Relaxed structures: ZrW3TiC5

Hydrostatic pressure was applied to ZrW3TiC5. The atoms and the lattice relaxed at each pressure.

ZrW3TiC5 (R3m), at 3 GPa, relaxed in PBEsol (Quantum ESPRESSO):
{"group": "R3m", "cell": {"a": 3.103, "c": 37.859}, "sites": [["C", "3a", 0, 0, 0.0999], ["C", "3a", 0, 0, 0.3039], ["C", "3a", 0, 0, 0.4981], ["C", "3a", 0, 0, 0.7021], ["C", "3a", 0, 0, 0.8962], ["Ti", "3a", 0, 0, 0.1977], ["W", "3a", 0, 0, 0.0022], ["W", "3a", 0, 0, 0.4008], ["W", "3a", 0, 0, 0.7996], ["Zr", "3a", 0, 0, 0.5993]]}

ZrW3TiC5 (R3m), at 6 GPa, relaxed in PBEsol (Quantum ESPRESSO):
{"group": "R3m", "cell": {"a": 3.093, "c": 37.756}, "sites": [["C", "3a", 0, 0, 0.0999], ["C", "3a", 0, 0, 0.3039], ["C", "3a", 0, 0, 0.4983], ["C", "3a", 0, 0, 0.7021], ["C", "3a", 0, 0, 0.8961], ["Ti", "3a", 0, 0, 0.1978], ["W", "3a", 0, 0, 0.0022], ["W", "3a", 0, 0, 0.4008], ["W", "3a", 0, 0, 0.7997], ["Zr", "3a", 0, 0, 0.5993]]}

ZrW3TiC5 (R3m), at 12 GPa, relaxed in PBEsol (Quantum ESPRESSO):
{"group": "R3m", "cell": {"a": 3.076, "c": 37.562}, "sites": [["C", "3a", 0, 0, 0.1], ["C", "3a", 0, 0, 0.3037], ["C", "3a", 0, 0, 0.4985], ["C", "3a", 0, 0, 0.702], ["C", "3a", 0, 0, 0.8961], ["Ti", "3a", 0, 0, 0.1978], ["W", "3a", 0, 0, 0.0021], ["W", "3a", 0, 0, 0.4009], ["W", "3a", 0, 0, 0.7998], ["Zr", "3a", 0, 0, 0.5992]]}
